Relaxed structures: AgAlTe2

In AgAlTe2, one Te atom in 16 was replaced by Cl or Sn. All runs used one cell of 32 atoms, in which the atoms and the lattice relaxed.

Cl substituting for Te in AgAlTe2 (I-42d), 1 in 16, relaxed in r2SCAN:
32
Lattice="6.405 6.3515 -0.0425 -6.405 6.3515 0.0425 -0.0809 6.3515 12.1453" pbc="T T T"
Al -3.186 3.167 0.028
Ag -6.374 6.334 0.058
Te 1.799 4.717 1.51
Te -1.656 7.933 1.481
Te 4.68 7.905 1.503
Te 1.798 11.134 1.514
Ag -0.202 3.434 2.855
Al 3.187 6.355 3.038
Ag 0.041 9.56 2.988
Al -3.208 6.461 3.062
Te 1.571 7.79 4.544
Te -1.571 11.266 4.525
Te -1.692 4.915 4.605
Cl -4.834 7.388 4.586
Al -0.045 6.355 6.05
Ag 3.101 9.56 6.1
Al -0.055 12.813 6.068
Ag -3.061 9.785 6.275
Te -1.538 7.905 7.585
Te -5.062 11.068 7.62
Te 1.343 11.134 7.574
Te -1.607 14.285 7.65
Al -0.077 9.519 9.102
Ag -3.322 12.648 9.147
Ag 3.111 12.686 9.072
Al -0.112 15.844 9.136
Te 1.52 8.061 10.623
Te -1.672 10.955 10.638
Te 4.733 10.993 10.595
Te 1.54 14.413 10.61
Ag -0.022 12.648 12.128
Al -3.232 15.844 12.14

Cl substituting for Te in AgAlTe2 (I-42d), 1 in 16, relaxed in PBEsol:
32
Lattice="6.3174 6.2664 -0.042 -6.3174 6.2664 0.042 -0.0788 6.2664 12.1478" pbc="T T T"
Al -3.138 3.122 0.028
Ag -6.28 6.241 0.052
Te 1.752 4.657 1.505
Te -1.595 7.816 1.484
Te 4.661 7.792 1.493
Te 1.739 10.979 1.517
Ag -0.234 3.425 2.826
Al 3.147 6.278 3.039
Ag 0.035 9.425 2.989
Al -3.173 6.38 3.065
Te 1.55 7.729 4.545
Te -1.538 11.084 4.521
Te -1.68 4.817 4.611
Cl -4.768 7.326 4.587
Al -0.047 6.278 6.051
Ag 3.064 9.425 6.101
Al -0.045 12.646 6.067
Ag -2.984 9.692 6.305
Te -1.561 7.792 7.597
Te -4.97 10.923 7.627
Te 1.361 10.979 7.573
Te -1.623 14.083 7.648
Al -0.08 9.389 9.104
Ag -3.279 12.472 9.145
Ag 3.062 12.507 9.08
Al -0.113 15.622 9.139
Te 1.5 7.913 10.621
Te -1.648 10.848 10.64
Te 4.669 10.877 10.598
Te 1.52 14.179 10.616
Ag -0.017 12.472 12.135
Al -3.184 15.622 12.141

Sn substituting for Te in AgAlTe2 (I-42d), 1 in 16, relaxed in r2SCAN:
32
Lattice="6.2473 6.4851 -0.1303 -6.2473 6.4851 0.1303 -0.2506 6.4851 12.0737" pbc="T T T"
Ag 6.146 6.5 -0.049
Al -2.981 3.185 0.138
Te 1.738 4.957 1.39
Te 1.676 11.224 1.395
Te -1.705 8.074 1.471
Te 4.768 8.19 1.687
Al -3.173 6.429 2.949
Al 3.142 6.528 2.972
Ag -0.066 9.746 3.028
Ag 0.472 3.485 3.404
Te -1.648 4.95 4.527
Te 1.468 7.912 4.495
Sn -4.779 7.711 4.625
Te -1.663 11.435 4.593
Ag -3.783 9.97 5.716
Al -0.206 6.528 6.018
Ag 3.002 9.746 5.962
Al -0.138 12.915 6.171
Te -1.832 8.19 7.303
Te 1.26 11.224 7.595
Te -1.607 14.559 7.649
Te -5.049 11.442 7.73
Ag 3.038 12.986 8.909
Al -0.331 9.67 8.983
Al -0.157 16.208 9.091
Ag -3.319 13.055 9.238
Te 4.466 11.157 10.467
Te 1.477 14.69 10.513
Te 1.208 8.205 10.55
Te -1.781 11.155 10.597
Al 2.842 9.723 11.973
Ag -0.243 13.055 11.956

Sn substituting for Te in AgAlTe2 (I-42d), 1 in 16, relaxed in PBEsol:
32
Lattice="6.1459 6.3997 -0.1408 -6.1459 6.3997 0.1408 -0.2673 6.3997 12.0516" pbc="T T T"
Ag 6.057 6.415 -0.044
Al -2.899 3.139 0.159
Te 1.69 4.902 1.396
Te 1.609 11.051 1.393
Te -1.646 7.959 1.455
Te 4.775 8.089 1.708
Al -3.136 6.346 2.94
Al 3.109 6.45 2.975
Ag -0.083 9.604 3.017
Ag 0.453 3.457 3.374
Te -1.641 4.838 4.515
Te 1.436 7.841 4.484
Sn -4.71 7.631 4.625
Te -1.632 11.238 4.594
Ag -3.727 9.857 5.735
Al -0.237 6.45 5.993
Ag 2.956 9.604 5.951
Al -0.137 12.746 6.169
Te -1.902 8.089 7.26
Te 1.264 11.051 7.576
Te -4.963 11.302 7.713
Te -1.628 14.359 7.654
Al -0.374 9.539 8.95
Ag 2.962 12.814 8.871
Al -0.163 16 9.084
Ag -3.306 12.885 9.227
Te 4.375 11.059 10.44
Te 1.146 8.064 10.527
Te 1.459 14.463 10.493
Te -1.77 11.056 10.58
Al 2.769 9.601 11.936
Ag -0.234 12.885 11.934
